Relaxed structures: VHfTaC3

Films of VHfTaC3 with (110) faces were cut to different thicknesses. Each has the bulk's composition, and bare surfaces. The in-plane lattice was held at the bulk's, and all atoms relaxed.

VHfTaC3 (I4mm), relaxed in r2SCAN:
{"group": "I4mm", "cell": {"a": 3.146, "c": 13.252}, "sites": [["C", "2a", 0, 0, 0.1695], ["C", "2a", 0, 0, 0.5026], ["C", "2a", 0, 0, 0.8276], ["Hf", "2a", 0, 0, 0.0037], ["Ta", "2a", 0, 0, 0.3297], ["V", "2a", 0, 0, 0.6669]]}

VHfTaC3 (I4mm), relaxed in PBEsol:
{"group": "I4mm", "cell": {"a": 3.126, "c": 13.161}, "sites": [["C", "2a", 0, 0, 0.1692], ["C", "2a", 0, 0, 0.503], ["C", "2a", 0, 0, 0.8276], ["Hf", "2a", 0, 0, 0.0032], ["Ta", "2a", 0, 0, 0.3303], ["V", "2a", 0, 0, 0.6667]]}

VHfTaC3 (I4mm), relaxed in r2SCAN+D3(BJ):
{"group": "I4mm", "cell": {"a": 3.136, "c": 13.206}, "sites": [["C", "2a", 0, 0, 0.1694], ["C", "2a", 0, 0, 0.5027], ["C", "2a", 0, 0, 0.8276], ["Hf", "2a", 0, 0, 0.0036], ["Ta", "2a", 0, 0, 0.3298], ["V", "2a", 0, 0, 0.6668]]}

The (110) surface of VHfTaC3 (I4mm), 4.4 Å film, relaxed in r2SCAN:
12
Lattice="6.9897 0.0012 0 -1.417 4.2178 0 0 0 15.2107" pbc="T T F"
C 4.153 1.395 6.547
Hf 6.255 2.101 6.476
C 1.456 2.836 6.486
C 5.534 4.206 6.464
Ta 2.11 0.709 6.61
V 3.491 3.52 6.693
V 4.2 1.411 8.518
Ta 1.401 2.818 8.6
C 2.165 0.727 8.725
C 6.243 2.097 8.747
C 3.444 3.504 8.664
Hf 5.547 4.21 8.735

The (110) surface of VHfTaC3 (I4mm), 4.4 Å film, relaxed in PBEsol:
12
Lattice="6.9421 0.0001 0 -1.408 4.1912 0 0 0 15.2107" pbc="T T F"
Hf 6.217 2.089 6.484
C 1.446 2.818 6.477
C 5.491 4.177 6.461
Ta 2.093 0.703 6.613
C 4.127 1.386 6.55
V 3.466 3.497 6.694
V 4.17 1.401 8.517
Ta 1.389 2.799 8.597
C 2.15 0.722 8.733
C 6.195 2.081 8.749
C 3.423 3.482 8.66
Hf 5.513 4.184 8.727

The (110) surface of VHfTaC3 (I4mm), 4.4 Å film, relaxed in r2SCAN+D3(BJ):
12
Lattice="6.9652 0.0008 0 -1.4122 4.2038 0 0 0 15.2107" pbc="T T F"
C 4.139 1.39 6.545
Hf 6.234 2.094 6.473
C 1.452 2.827 6.48
C 5.513 4.191 6.461
Ta 2.102 0.706 6.61
V 3.479 3.508 6.692
V 4.185 1.406 8.519
Ta 1.395 2.808 8.601
C 2.158 0.725 8.731
C 6.219 2.089 8.75
C 3.433 3.492 8.666
Hf 5.528 4.196 8.737

The (110) surface of VHfTaC3 (I4mm), 6.6 Å film, relaxed in r2SCAN:
18
Lattice="6.9897 0.0012 0 -1.417 4.2178 0 0 0 17.4214" pbc="T T F"
C 5.532 4.206 6.421
Hf 6.251 2.1 6.473
C 1.478 2.843 6.464
Ta 2.147 0.721 6.648
C 4.146 1.393 6.563
V 3.453 3.507 6.76
C 2.147 0.721 8.711
V 4.26 1.431 8.711
C 6.256 2.102 8.711
Ta 1.352 2.801 8.711
C 3.437 3.502 8.711
Hf 5.53 4.205 8.711
V 3.453 3.507 10.661
Ta 2.147 0.721 10.773
C 4.146 1.393 10.858
Hf 6.251 2.1 10.948
C 1.478 2.843 10.958
C 5.532 4.206 11.001

The (110) surface of VHfTaC3 (I4mm), 6.6 Å film, relaxed in PBEsol:
18
Lattice="6.9421 0.0001 0 -1.408 4.1912 0 0 0 17.4214" pbc="T T F"
C 5.489 4.176 6.433
Hf 6.212 2.087 6.492
C 1.464 2.824 6.468
C 4.123 1.385 6.574
Ta 2.127 0.714 6.654
V 3.433 3.485 6.765
C 2.137 0.718 8.711
V 4.222 1.419 8.711
C 6.207 2.085 8.711
Ta 1.344 2.784 8.711
C 3.416 3.48 8.711
Hf 5.499 4.18 8.711
V 3.433 3.485 10.656
Ta 2.127 0.714 10.767
C 4.123 1.385 10.847
Hf 6.212 2.087 10.93
C 1.464 2.824 10.954
C 5.489 4.176 10.988

The (110) surface of VHfTaC3 (I4mm), 6.6 Å film, relaxed in r2SCAN+D3(BJ):
18
Lattice="6.9652 0.0008 0 -1.4122 4.2038 0 0 0 17.4214" pbc="T T F"
C 5.511 4.19 6.42
Hf 6.23 2.093 6.473
C 1.472 2.834 6.462
Ta 2.138 0.718 6.648
C 4.132 1.388 6.563
V 3.442 3.495 6.761
C 2.141 0.719 8.711
V 4.245 1.426 8.711
C 6.233 2.094 8.711
Ta 1.346 2.791 8.711
C 3.426 3.49 8.711
Hf 5.512 4.191 8.711
V 3.442 3.495 10.661
Ta 2.138 0.718 10.773
C 4.132 1.388 10.858
Hf 6.23 2.093 10.949
C 1.472 2.834 10.96
C 5.511 4.19 11.001

The (110) surface of VHfTaC3 (I4mm), 8.8 Å film, relaxed in r2SCAN:
24
Lattice="6.9897 0.0012 0 -1.417 4.2178 0 0 0 19.6321" pbc="T T F"
C 5.536 4.207 6.42
Hf 6.253 2.101 6.46
C 1.486 2.846 6.472
Ta 2.155 0.724 6.643
C 4.15 1.394 6.593
V 3.442 3.503 6.77
C 6.259 2.103 8.647
C 2.147 0.721 8.681
C 3.439 3.502 8.707
Hf 5.528 4.204 8.718
V 4.226 1.42 8.798
Ta 1.377 2.81 8.771
V 3.517 3.529 10.834
Ta 2.086 0.701 10.861
C 4.148 1.393 10.925
Hf 6.236 2.095 10.914
C 1.438 2.83 10.951
C 5.55 4.212 10.985
V 4.151 1.394 12.862
Ta 1.447 2.833 12.989
C 3.442 3.503 13.039
C 2.194 0.737 13.16
C 6.245 2.098 13.212
Hf 5.544 4.209 13.172

The (110) surface of VHfTaC3 (I4mm), 8.8 Å film, relaxed in PBEsol:
24
Lattice="6.9421 0.0001 0 -1.408 4.1912 0 0 0 19.6321" pbc="T T F"
C 5.491 4.177 6.432
Hf 6.213 2.087 6.482
C 1.47 2.826 6.482
C 4.126 1.386 6.613
Ta 2.134 0.717 6.653
V 3.424 3.482 6.782
C 2.138 0.718 8.69
C 6.208 2.085 8.654
C 3.418 3.481 8.718
Hf 5.497 4.179 8.727
V 4.195 1.409 8.798
Ta 1.366 2.791 8.771
V 3.491 3.505 10.834
Ta 2.07 0.696 10.861
C 4.122 1.385 10.914
Hf 6.201 2.083 10.905
C 1.434 2.814 10.943
C 5.504 4.181 10.978
V 4.128 1.387 12.85
Ta 1.43 2.813 12.979
C 3.422 3.482 13.019
C 2.174 0.73 13.151
C 6.195 2.081 13.2
Hf 5.509 4.183 13.15

The (110) surface of VHfTaC3 (I4mm), 8.8 Å film, relaxed in r2SCAN+D3(BJ):
24
Lattice="6.9652 0.0008 0 -1.4122 4.2038 0 0 0 19.6321" pbc="T T F"
C 5.514 4.192 6.423
Hf 6.232 2.093 6.462
C 1.48 2.836 6.472
Ta 2.146 0.721 6.645
C 4.137 1.39 6.595
V 3.432 3.492 6.773
C 6.235 2.095 8.648
C 2.14 0.719 8.682
C 3.428 3.491 8.709
Hf 5.51 4.19 8.721
V 4.211 1.415 8.801
Ta 1.372 2.8 8.773
V 3.504 3.516 10.831
Ta 2.078 0.698 10.86
C 4.134 1.389 10.923
Hf 6.216 2.088 10.911
C 1.434 2.821 10.95
C 5.529 4.197 10.984
V 4.138 1.39 12.859
Ta 1.44 2.823 12.987
C 3.431 3.492 13.037
C 2.186 0.734 13.16
C 6.22 2.09 13.21
Hf 5.525 4.195 13.17
